Relaxed structures: GeSi4

Shear strain was applied to GeSi4 between [11-20] and [1-100]. The strain is the decrease of the right angle between them, in hundredths of a radian. Indices refer to the conventional cell of the ordered crystal (R-3m). On the cubic axes of the simpler crystal in which Si and Ge aren't told apart, [11-20] is of the type <110> and [1-100] is of the type <211>. Only the atoms relaxed in the strained cells.

GeSi4 (R-3m), relaxed in PBEsol (VASP):
{"group": "R-3m", "cell": {"a": 3.874, "c": 47.385}, "sites": [["Ge", "6c", 0, 0, 0.2746], ["Si", "6c", 0, 0, 0.076], ["Si", "6c", 0, 0, 0.1256], ["Si", "6c", 0, 0, 0.3253], ["Si", "6c", 0, 0, 0.4752]]}

GeSi4 (R-3m), +1.8% shear strain between [11-20] and [1-100], relaxed in PBEsol (VASP):
{"group": "P-1", "cell": {"a": 3.843, "b": 3.874, "c": 15.95, "alpha": 83.1, "beta": 83.12, "gamma": 60.78}, "sites": [["Ge", "2i", 0.2744, 0.2763, 0.1762], ["Si", "2i", 0.0763, 0.0772, 0.772], ["Si", "2i", 0.1256, 0.1243, 0.6233], ["Si", "2i", 0.3252, 0.324, 0.0242], ["Si", "2i", 0.4752, 0.4765, 0.5745]]}

GeSi4 (R-3m), +3.6% shear strain between [11-20] and [1-100], relaxed in PBEsol (VASP):
{"group": "P-1", "cell": {"a": 3.813, "b": 3.874, "c": 15.948, "alpha": 83.17, "beta": 83.21, "gamma": 61.56}, "sites": [["Ge", "2i", 0.2745, 0.2782, 0.1762], ["Si", "2i", 0.0764, 0.0781, 0.772], ["Si", "2i", 0.1254, 0.1229, 0.6233], ["Si", "2i", 0.3251, 0.3227, 0.0242], ["Si", "2i", 0.4753, 0.4778, 0.5745]]}

GeSi4 (R-3m), +5.4% shear strain between [11-20] and [1-100], relaxed in PBEsol (VASP):
{"group": "P-1", "cell": {"a": 3.783, "b": 3.875, "c": 15.945, "alpha": 83.24, "beta": 83.3, "gamma": 62.34}, "sites": [["Ge", "2i", 0.2747, 0.2801, 0.1762], ["Si", "2i", 0.0766, 0.0794, 0.7719], ["Si", "2i", 0.1252, 0.1215, 0.6233], ["Si", "2i", 0.3249, 0.3214, 0.0242], ["Si", "2i", 0.4755, 0.4791, 0.5745]]}
